SbVTe4 (P-6m2)

The starting structure is that of WSe2 (P6_3/mmc), with Se replaced by Te and W replaced by equal parts of Sb and V in one ordered arrangement.

We optimised the atoms and lattice with plane-wave PBE+D3(BJ) in VASP, keeping the symmetry. We then ran SCAN (GPAW) and LDA (GPAW) on the result.

Computing times, on virtual CPUs of a shared server
Method | k-points | One run
PBE+D3(BJ) (VASP) | 12×12×3 | not given
LDA (GPAW) | 12×12×3 | 4.6 min on 2 CPUs
SCAN (GPAW) | 12×12×3 | 4.6 min on 8 CPUs
One run is the wall time to compute the 6-atom cell from scratch, at fixed geometry with those k-points, plus any analysis of its bands, orbitals and charges, which differs between methods.

A machine-learned potential finds that this structure, once disturbed, distorts and gains at least 67 meV per atom. The density of states is a broadened average over interpolated bands, and can be 20% or more from the value at the Fermi level itself. Bulk SbVTe4 was computed with parallel spins. At its relaxed geometry under PBE+D3(BJ), the lower of two antiparallel starts ends within 15 meV per magnetic atom, so the true order is left open.

Property | Method and value
Formation energy (eV/atom) | PBE+D3(BJ) gives −0.065
Spin moment per atom (μB) | PBE+D3(BJ) gives 0.15, SCAN gives 0.18, LDA gives 0.09
Volume per atom (Å³) | PBE+D3(BJ) gives 26.71
Density of states at E_F (states/eV per atom) | PBE+D3(BJ) gives 0.53, SCAN gives 0.41, LDA gives 0.74

It has no band gap in PBE+D3(BJ), and the states at the Fermi level are mainly Te p and V d.

The crystal is hexagonal (P-6m2). Its primitive cell in JSON:
{"lattice_angstrom": [[3.6233, 0.0, 0.0], [-1.8117, 3.1379, 0.0], [0.0, 0.0, 14.0962]], "species": ["V", "Sb", "Te", "Te", "Te", "Te"], "fractional": [[0.3333, 0.6667, 0.0], [0.6667, 0.3333, 0.5], [0.3333, 0.6667, 0.6557], [0.6667, 0.3333, 0.1218], [0.3333, 0.6667, 0.3443], [0.6667, 0.3333, 0.8782]]}